Relaxed structures: Ga5AlN3P3

One point defect at a time was put into Ga5AlN3P3: P vacancy (site 1 of 3); Ga vacancy (next to 1 N); H interstitial. The perfect cell has 36 atoms. Its lattice was held, and the atoms relaxed.

Ga5AlN3P3 (Cm), relaxed in r2SCAN:
{"group": "Cm", "cell": {"a": 11.528, "b": 3.536, "c": 9.858, "beta": 114.31}, "sites": [["Al", "2a", 0.0062, 0, 0.958], ["Ga", "2a", 0.1536, 0.5, 0.3338], ["Ga", "2a", 0.1776, 0.5, 0.8296], ["Ga", "2a", 0.3091, 0, 0.1311], ["Ga", "2a", 0.3512, 0, 0.6966], ["Ga", "2a", 0.4957, 0.5, 0.5425], ["N", "2a", 0.0052, 0.5, 0.6547], ["N", "2a", 0.1629, 0, 0.931], ["N", "2a", 0.3416, 0.5, 0.7965], ["P", "2a", 0.1675, 0, 0.4836], ["P", "2a", 0.333, 0.5, 0.2926], ["P", "2a", 0.4962, 0, 0.1001]]}

Ga5AlN3P3 (Cm), relaxed in r2SCAN+rVV10:
{"group": "Cm", "cell": {"a": 11.501, "b": 3.528, "c": 9.828, "beta": 114.27}, "sites": [["Al", "2a", 0.0065, 0, 0.9577], ["Ga", "2a", 0.1535, 0.5, 0.3338], ["Ga", "2a", 0.1779, 0.5, 0.8295], ["Ga", "2a", 0.309, 0, 0.1309], ["Ga", "2a", 0.3511, 0, 0.6967], ["Ga", "2a", 0.4955, 0.5, 0.5429], ["N", "2a", 0.0051, 0.5, 0.6549], ["N", "2a", 0.1631, 0, 0.9305], ["N", "2a", 0.3415, 0.5, 0.7964], ["P", "2a", 0.1673, 0, 0.4839], ["P", "2a", 0.3332, 0.5, 0.2928], ["P", "2a", 0.4963, 0, 0.1]]}

A neutral P vacancy (site 1 of 3) in Ga5AlN3P3 (Cm), 36-atom cell, relaxed in r2SCAN:
35
Lattice="5.7636 -5.3039 0.0429 5.7636 5.3039 0.0429 -4.1247 0 8.9539" pbc="T T T"
P 5.343 -3.401 0.928
P 5.343 3.401 0.928
Ga 8.807 -1.752 1.236
Ga 8.807 1.752 1.236
Ga 3.21 0 1.352
P 8.176 0 2.605
P 2.653 -1.798 2.677
Ga 5.806 0 2.683
P 2.653 1.798 2.677
Ga 6.158 -3.513 3.06
Ga 6.158 3.513 3.06
P 5.73 -1.687 4.348
P -0.121 0 4.305
P 5.73 1.687 4.348
Ga 3.516 -1.791 4.919
Ga 9.164 0 4.899
Ga 3.516 1.791 4.919
N 3.125 -3.556 5.924
N 3.129 0 5.891
N 3.125 3.556 5.924
Ga 1.165 0 6.244
Ga 1.179 -3.554 6.292
Ga 1.179 3.554 6.292
N 0.638 -1.751 7.167
N 0.638 1.751 7.167
N 6.461 0 7.269
Ga -1.378 -1.759 7.471
Ga 4.404 0 7.49
Ga -1.378 1.759 7.471
N 3.809 -1.743 8.395
N 3.809 1.743 8.395
N -1.852 0 8.475
Al 1.89 -1.535 8.607
Al 1.89 1.535 8.607
Al -3.82 0 8.664

A neutral P vacancy (site 1 of 3) in Ga5AlN3P3 (Cm), 36-atom cell, relaxed in PBEsol:
35
Lattice="5.753 -5.2925 0.0438 5.753 5.2925 0.0438 -4.1158 0 8.9504" pbc="T T T"
P 5.334 -3.39 0.935
P 5.334 3.39 0.935
Ga 8.787 -1.742 1.237
Ga 8.787 1.742 1.237
Ga 3.19 0 1.346
Ga 5.754 0 2.609
P 8.137 0 2.614
P 2.659 -1.798 2.683
P 2.659 1.798 2.683
Ga 6.148 -3.497 3.068
Ga 6.148 3.497 3.068
P 5.734 -1.652 4.336
P -0.126 0 4.302
P 5.734 1.652 4.336
Ga 3.521 -1.786 4.925
Ga 9.135 0 4.901
Ga 3.521 1.786 4.925
N 3.124 -3.547 5.925
N 3.125 0 5.894
N 3.124 3.547 5.925
Ga 1.162 0 6.236
Ga 1.178 -3.544 6.295
Ga 1.178 3.544 6.295
N 0.635 -1.746 7.164
N 0.635 1.746 7.164
N 6.447 0 7.272
Ga -1.372 -1.756 7.47
Ga 4.402 0 7.489
Ga -1.372 1.756 7.47
N 3.808 -1.74 8.392
N 3.808 1.74 8.392
N -1.84 0 8.472
Al 1.889 -1.524 8.611
Al 1.889 1.524 8.611
Al -3.807 0 8.664

A neutral P vacancy (site 1 of 3) in Ga5AlN3P3 (Cm), 36-atom cell, relaxed in r2SCAN+rVV10:
35
Lattice="5.7506 -5.2917 0.0457 5.7506 5.2917 0.0457 -4.1108 0 8.9269" pbc="T T T"
P 5.333 -3.392 0.928
P 5.333 3.392 0.928
Ga 8.788 -1.748 1.235
Ga 8.788 1.748 1.235
Ga 3.212 0 1.349
P 8.154 0 2.602
P 2.651 -1.793 2.673
Ga 5.785 0 2.665
P 2.651 1.793 2.673
Ga 6.144 -3.504 3.056
Ga 6.144 3.504 3.056
P 5.72 -1.678 4.338
P -0.125 0 4.294
P 5.72 1.678 4.338
Ga 3.508 -1.787 4.91
Ga 9.136 0 4.891
Ga 3.508 1.787 4.91
N 3.12 -3.548 5.911
N 3.123 0 5.877
N 3.12 3.548 5.911
Ga 1.162 0 6.224
Ga 1.177 -3.545 6.278
Ga 1.177 3.545 6.278
N 0.64 -1.746 7.146
N 0.64 1.746 7.146
N 6.451 0 7.253
Ga -1.369 -1.755 7.449
Ga -1.369 1.755 7.449
Ga 4.403 0 7.469
N 3.807 -1.739 8.37
N 3.807 1.739 8.37
N -1.836 0 8.451
Al 1.892 -1.526 8.585
Al -3.801 0 8.638
Al 1.892 1.526 8.585

A neutral Ga vacancy (next to 1 N) in Ga5AlN3P3 (Cm), 36-atom cell, relaxed in r2SCAN (doubtful: the result may have an error that comes from the set-up or the analysis):
35
Lattice="5.7636 -5.3039 0.0429 5.7636 5.3039 0.0429 -4.1247 0 8.9539" pbc="T T T"
P 5.342 -3.521 0.986
P 5.086 0 0.966
P 5.342 3.521 0.986
Ga 8.817 -1.924 1.222
Ga 8.817 1.924 1.222
P 2.698 -1.209 2.671
P 8.39 0 2.667
P 2.698 1.209 2.671
Ga 0.468 -1.705 3.039
Ga 6.129 0 2.972
Ga 0.468 1.705 3.039
P 5.738 -1.774 4.363
P -0.131 0 4.41
P 5.738 1.774 4.363
Ga 3.48 -1.716 4.905
Ga 3.48 1.716 4.905
Ga 9.168 0 4.981
N 3.102 -3.475 5.843
N 3.102 3.475 5.843
N 3.153 0 5.973
Ga 1.175 -3.511 6.274
Ga 1.184 0 6.303
Ga 1.175 3.511 6.274
N 0.662 -1.77 7.178
N 6.393 0 7.211
N 0.662 1.77 7.178
Ga -1.394 -1.701 7.433
Ga -1.394 1.701 7.433
Ga 4.405 0 7.536
N -2.063 0 8.056
N 3.805 -1.802 8.426
N 3.805 1.802 8.426
Al -3.846 0 8.531
Al 1.884 -1.716 8.647
Al 1.884 1.716 8.647

A neutral Ga vacancy (next to 1 N) in Ga5AlN3P3 (Cm), 36-atom cell, relaxed in PBEsol (doubtful: the result may have an error that comes from the set-up or the analysis):
35
Lattice="5.753 -5.2925 0.0438 5.753 5.2925 0.0438 -4.1158 0 8.9504" pbc="T T T"
P 5.331 -3.501 0.991
P 4.964 0 0.985
P 5.331 3.501 0.991
Ga 8.789 -1.925 1.234
Ga 8.789 1.925 1.234
P 2.727 -1.206 2.646
P 2.727 1.206 2.646
P 8.375 0 2.672
Ga 6.106 0 2.946
Ga 0.494 -1.709 3.034
Ga 0.494 1.709 3.034
P 5.738 -1.765 4.364
P -0.121 0 4.399
P 5.738 1.765 4.364
Ga 3.474 -1.715 4.897
Ga 3.474 1.715 4.897
Ga 9.152 0 4.983
N 3.103 -3.468 5.843
N 3.103 3.468 5.843
N 3.15 0 5.965
Ga 1.178 -3.506 6.283
Ga 1.183 0 6.297
Ga 1.178 3.506 6.283
N 0.654 -1.765 7.177
N 6.379 0 7.214
N 0.654 1.765 7.177
Ga -1.389 -1.705 7.431
Ga -1.389 1.705 7.431
Ga 4.397 0 7.538
N -2.05 0 8.058
N 3.799 -1.789 8.424
N 3.799 1.789 8.424
Al -3.835 0 8.534
Al 1.878 -1.686 8.649
Al 1.878 1.686 8.649

A neutral Ga vacancy (next to 1 N) in Ga5AlN3P3 (Cm), 36-atom cell, relaxed in r2SCAN+rVV10 (doubtful: the result may have an error that comes from the set-up or the analysis):
35
Lattice="5.7506 -5.2917 0.0457 5.7506 5.2917 0.0457 -4.1108 0 8.9269" pbc="T T T"
P 5.33 -3.509 0.987
P 5.047 0 0.965
P 5.33 3.509 0.987
Ga 8.794 -1.926 1.228
Ga 8.794 1.926 1.228
P 2.697 -1.21 2.659
P 8.372 0 2.665
P 2.697 1.21 2.659
Ga 0.47 -1.703 3.032
Ga 6.112 0 2.957
Ga 0.47 1.703 3.032
P 5.728 -1.767 4.356
P -0.13 0 4.398
P 5.728 1.767 4.356
Ga 3.472 -1.714 4.893
Ga 3.472 1.714 4.893
Ga 9.145 0 4.972
N 3.099 -3.468 5.829
N 3.099 3.468 5.829
N 3.149 0 5.957
Ga 1.176 -3.505 6.261
Ga 1.184 0 6.285
Ga 1.176 3.505 6.261
N 0.664 -1.767 7.157
N 6.385 0 7.196
N 0.664 1.767 7.157
Ga -1.383 -1.7 7.411
Ga -1.383 1.7 7.411
Ga 4.402 0 7.519
N -2.047 0 8.037
N 3.804 -1.796 8.402
N 3.804 1.796 8.402
Al -3.827 0 8.509
Al 1.887 -1.706 8.622
Al 1.887 1.706 8.622

A neutral H interstitial in Ga5AlN3P3 (Cm), 36-atom cell, relaxed in r2SCAN:
37
Lattice="5.7636 -5.3039 0.0429 5.7636 5.3039 0.0429 -4.1247 0 8.9539" pbc="T T T"
P 5.355 -3.575 0.98
P 5.305 -0.048 0.974
P 5.305 3.505 0.974
Ga 8.767 -1.783 1.218
Ga 3.003 -0.063 1.175
Ga 8.813 1.729 1.291
P 2.714 1.729 2.629
P 2.639 -1.801 2.683
P 8.403 -0.046 2.726
H 4.162 1.729 2.655
Ga 6.133 -3.575 3.113
Ga 6.163 -0.026 3.083
Ga 6.163 3.483 3.083
P 5.714 -1.797 4.431
P -0.05 -0.05 4.388
P 5.66 1.729 4.441
Ga 3.476 -1.81 4.947
Ga 3.476 5.267 4.947
Ga 3.408 1.729 5.027
N 3.118 -3.575 5.936
N 3.116 -0.065 5.979
N 3.116 3.522 5.979
Ga 1.166 -3.575 6.299
Ga 1.171 -0.045 6.323
Ga 1.171 3.503 6.323
N 0.645 -1.813 7.203
N 6.408 -0.033 7.246
N 0.652 1.729 7.206
Ga -1.373 -1.811 7.487
Ga 4.39 -0.036 7.53
Ga -1.376 1.729 7.475
N 3.796 -1.797 8.397
N -1.968 -0.05 8.354
N 3.813 1.729 8.441
Al 1.889 -1.801 8.645
Al -3.875 -0.045 8.602
Al 1.89 1.729 8.667

A neutral H interstitial in Ga5AlN3P3 (Cm), 36-atom cell, relaxed in PBEsol:
37
Lattice="5.753 -5.2925 0.0438 5.753 5.2925 0.0438 -4.1158 0 8.9504" pbc="T T T"
P 5.347 -3.568 0.983
P 5.288 -0.047 0.976
P 5.288 3.497 0.976
Ga 8.74 -1.78 1.218
Ga 2.987 -0.063 1.174
Ga 8.793 1.725 1.289
P 2.727 1.724 2.641
H 4.205 1.725 2.64
P 2.639 -1.798 2.686
P 8.392 -0.045 2.73
Ga 6.128 -3.568 3.112
Ga 6.149 -0.025 3.081
Ga 6.149 3.475 3.081
P 5.704 -1.792 4.432
P -0.049 -0.05 4.388
P 5.646 1.725 4.442
Ga 3.465 -1.806 4.951
Ga 3.399 1.725 5.028
Ga 3.465 5.256 4.951
N 3.112 -3.568 5.937
N 3.11 -0.062 5.978
N 3.11 3.511 5.978
Ga 1.162 -3.568 6.302
Ga 1.167 -0.045 6.327
Ga 1.167 3.494 6.327
N 0.636 -1.81 7.198
N 6.389 -0.033 7.242
N 0.644 1.725 7.203
Ga -1.369 -1.809 7.484
Ga 4.384 -0.034 7.528
Ga -1.372 1.725 7.473
N -1.959 -0.049 8.345
N 3.794 -1.794 8.388
N 3.813 1.725 8.435
Al 1.888 -1.796 8.638
Al -3.865 -0.047 8.594
Al 1.89 1.725 8.661

A neutral H interstitial in Ga5AlN3P3 (Cm), 36-atom cell, relaxed in r2SCAN+rVV10:
37
Lattice="5.7506 -5.2917 0.0457 5.7506 5.2917 0.0457 -4.1108 0 8.9269" pbc="T T T"
P 5.345 -3.567 0.979
P 5.294 -0.048 0.974
P 5.294 3.497 0.974
Ga 8.745 -1.78 1.218
Ga 2.995 -0.062 1.172
Ga 8.794 1.725 1.291
P 2.711 1.725 2.631
H 4.162 1.725 2.641
P 2.635 -1.797 2.679
P 8.386 -0.046 2.725
Ga 6.12 -3.567 3.107
Ga 6.148 -0.026 3.079
Ga 6.148 3.475 3.079
P 5.701 -1.793 4.424
P -0.05 -0.049 4.378
P 5.646 1.725 4.436
Ga 3.466 -1.805 4.938
Ga 3.466 5.254 4.938
Ga 3.399 1.725 5.016
N 3.113 -3.567 5.923
N 3.111 -0.064 5.966
N 3.111 3.513 5.966
Ga 1.166 -3.567 6.284
Ga 1.17 -0.045 6.308
Ga 1.17 3.494 6.308
N 0.646 -1.809 7.182
N 6.396 -0.034 7.228
N 0.654 1.725 7.186
Ga -1.363 -1.808 7.464
Ga 4.387 -0.035 7.509
Ga -1.366 1.725 7.452
N -1.955 -0.049 8.325
N 3.795 -1.793 8.37
N 3.813 1.725 8.416
Al 1.892 -1.797 8.619
Al -3.858 -0.046 8.573
Al 1.893 1.725 8.642
